Relaxed structures: TiSi

In TiSi, a fraction x of the Ti atoms was replaced by Hf. Every composition used one cell of 12 atoms with 6 of these sites, and the atoms and the lattice relaxed.

TiSi (C2/c), relaxed in r2SCAN (our DFT code):
{"group": "C2/c", "cell": {"a": 3.509, "b": 9.357, "c": 3.594, "beta": 90.02}, "sites": [["Si", "4e", 0, 0.4172, 0.25], ["Ti", "4e", 0, 0.1442, 0.25]]}

TiSi (C2/c), relaxed in PBEsol (our DFT code):
{"group": "C2/c", "cell": {"a": 3.478, "b": 9.317, "c": 3.582, "beta": 90.01}, "sites": [["Si", "4e", 0, 0.4165, 0.25], ["Ti", "4e", 0, 0.1443, 0.25]]}

TiSi (C2/c), relaxed in OFR2 (VASP):
{"group": "C2/c", "cell": {"a": 3.496, "b": 9.326, "c": 3.588, "beta": 90.02}, "sites": [["Si", "4e", 0, 0.4166, 0.25], ["Ti", "4e", 0, 0.144, 0.25]]}

TiSi (C2/c), relaxed in HSE06 (our DFT code):
{"group": "C2/c", "cell": {"a": 3.488, "b": 9.334, "c": 3.58, "beta": 90.01}, "sites": [["Si", "4e", 0, 0.4166, 0.25], ["Ti", "4e", 0, 0.1448, 0.25]]}

HfTi2Si3 (C2), relaxed in PBEsol (our DFT code):
{"group": "C2", "cell": {"a": 8.079, "b": 9.48, "c": 5.084, "beta": 109.51}, "sites": [["Hf", "4c", 0.1643, 0.0631, 0.8351], ["Si", "2a", 0, 0.5007, 0], ["Si", "2b", 0, 0.8291, 0.5], ["Si", "4c", 0.164, 0.3369, 0.8304], ["Si", "4c", 0.1723, 0.9966, 0.341], ["Ti", "2a", 0, 0.773, 0], ["Ti", "2b", 0, 0.5602, 0.5], ["Ti", "4c", 0.1666, 0.2719, 0.3321]]}

HfTiSi2 (C2), relaxed in r2SCAN (our DFT code):
{"group": "C2", "cell": {"a": 3.62, "b": 9.599, "c": 3.662, "beta": 90.03}, "sites": [["Hf", "2a", 0, 0.1461, 0], ["Si", "2a", 0, 0.4187, 0], ["Si", "2b", 0, 0.5794, 0.5], ["Ti", "2b", 0, 0.8557, 0.5]]}

HfTiSi2 (C2), relaxed in PBEsol (our DFT code):
{"group": "C2", "cell": {"a": 3.592, "b": 9.558, "c": 3.649, "beta": 90.03}, "sites": [["Hf", "2a", 0, 0.1461, 0], ["Si", "2a", 0, 0.4182, 0], ["Si", "2b", 0, 0.5802, 0.5], ["Ti", "2b", 0, 0.8555, 0.5]]}

HfTiSi2 (C2), relaxed in OFR2 (VASP):
{"group": "C2", "cell": {"a": 3.602, "b": 9.562, "c": 3.654, "beta": 90.03}, "sites": [["Hf", "2a", 0, 0.1461, 0], ["Si", "2a", 0, 0.4184, 0], ["Si", "2b", 0, 0.5799, 0.5], ["Ti", "2b", 0, 0.8556, 0.5]]}

HfTiSi2 (C2), relaxed in HSE06 (our DFT code):
{"group": "C2", "cell": {"a": 3.612, "b": 9.596, "c": 3.657, "beta": 90.02}, "sites": [["Hf", "2a", 0, 0.1468, 0], ["Si", "2a", 0, 0.4184, 0], ["Si", "2b", 0, 0.5794, 0.5], ["Ti", "2b", 0, 0.8554, 0.5]]}

Hf5TiSi6 (C2), relaxed in PBEsol (our DFT code):
{"group": "C2", "cell": {"a": 8.234, "b": 9.692, "c": 5.194, "beta": 109.11}, "sites": [["Hf", "2b", 0, 0.1042, 0.5], ["Hf", "4c", 0.1651, 0.3963, 0.3341], ["Hf", "4c", 0.1668, 0.6037, 0.8323], ["Si", "2a", 0, 0.1664, 0], ["Si", "2b", 0, 0.8317, 0.5], ["Si", "4c", 0.1649, 0.6723, 0.3309], ["Si", "4c", 0.1715, 0.3295, 0.8391], ["Ti", "2a", 0, 0.8942, 0]]}

HfSi (C2/c), relaxed in r2SCAN (our DFT code):
{"group": "C2/c", "cell": {"a": 3.698, "b": 9.797, "c": 3.725, "beta": 90.04}, "sites": [["Hf", "4e", 0, 0.1461, 0.25], ["Si", "4e", 0, 0.4212, 0.25]]}

HfSi (C2/c), relaxed in PBEsol (our DFT code):
{"group": "C2/c", "cell": {"a": 3.671, "b": 9.755, "c": 3.713, "beta": 90.04}, "sites": [["Hf", "4e", 0, 0.1462, 0.25], ["Si", "4e", 0, 0.4207, 0.25]]}

HfSi (C2/c), relaxed in OFR2 (VASP):
{"group": "C2/c", "cell": {"a": 3.676, "b": 9.752, "c": 3.716, "beta": 90.04}, "sites": [["Hf", "4e", 0, 0.1461, 0.25], ["Si", "4e", 0, 0.4209, 0.25]]}
